Pd6MgIn (Cmmm)

Pd6MgIn was modelled from Pd3In (I4/mmm) by replacing 50% of the In by Mg in an ordered pattern.

How was it computed?
Structure relaxed by r2SCAN in the program VASP. Also run on that structure: the hybrid HSE06 (VASP). Relaxed separately: PBEsol (VASP) and the machine-learned potential PET-OMAD-S.

Computing times, on virtual CPUs of a shared Intel Xeon server
Method | k-points | One run
r2SCAN (VASP) | 8×8×7 | 3.3 min on 2 CPUs
PBEsol (VASP) | 8×8×7 | 2.6 min on 1 CPU
LAK (VASP) | 8×8×7 | 2.8 min on 4 CPUs
HSE06 (VASP) | 6×6×6 | 13 min on 16 CPUs
HSE03 (VASP) | 6×6×6 | 14 min on 16 CPUs
PET-OMAD-S | n/a | under 1 s on 1 CPU
One run is the wall time to compute the 8-atom cell from scratch, at fixed geometry with those k-points, plus any analysis of its bands, orbitals and charges, which differs between methods. HSE06 (VASP) takes its exact exchange from every second k-point along each axis. HSE03 (VASP) takes its exact exchange from every second k-point along each axis.

HSE06 tends to make a metal's bands too wide and its moments too large, so a GGA is often nearer to measurement. The density of states is a broadened average over interpolated bands, and can be 20% or more from the value at the Fermi level itself.

What does the calculation predict?
Property | r2SCAN | HSE06 | PBEsol | PET-OMAD-S
Formation energy (eV/atom) | −0.477 | n/a | −0.452 | −0.460
Volume per atom (Å³) | 15.70 | n/a | 15.33 | 15.31
Bulk modulus (GPa) | 153 | n/a | 162 | 153
Density of states within 0.4 eV of E_F (states/eV per atom) | 0.69 | 0.34 | 0.76 | n/a
Shear modulus (GPa) | 45 | n/a | 49 | 46
Debye temperature from elasticity (K) | 279 | n/a | 292 | 283

It has no band gap in r2SCAN, and the states at the Fermi level are mainly Pd d. It has none in HSE06 or HSE03 either. LAK in the program VASP disagrees on the volume per atom, giving 16.94 Å³.

What is known of its stability?
At 0 K, PBEsol finds no imaginary vibration at the zone centre. Its r2SCAN energy of mixing from Pd3In and Pd3Mg in the I4/mmm structure is +4 meV/atom.

Where are the atoms?
The crystal is orthorhombic (Cmmm). Its primitive cell in POSCAR format:
Pd6MgIn
1.0
2.0263 2.0263 -3.8168
2.0263 2.0263 3.8168
4.0595 -4.0595 0
Pd Mg In
6 1 1
Direct
0 0 0
0.5 0.5 0.5
0 0.5 0.7532
0.5 0 0.2468
0 0.5 0.2468
0.5 0 0.7532
0.5 0.5 0
0 0 0.5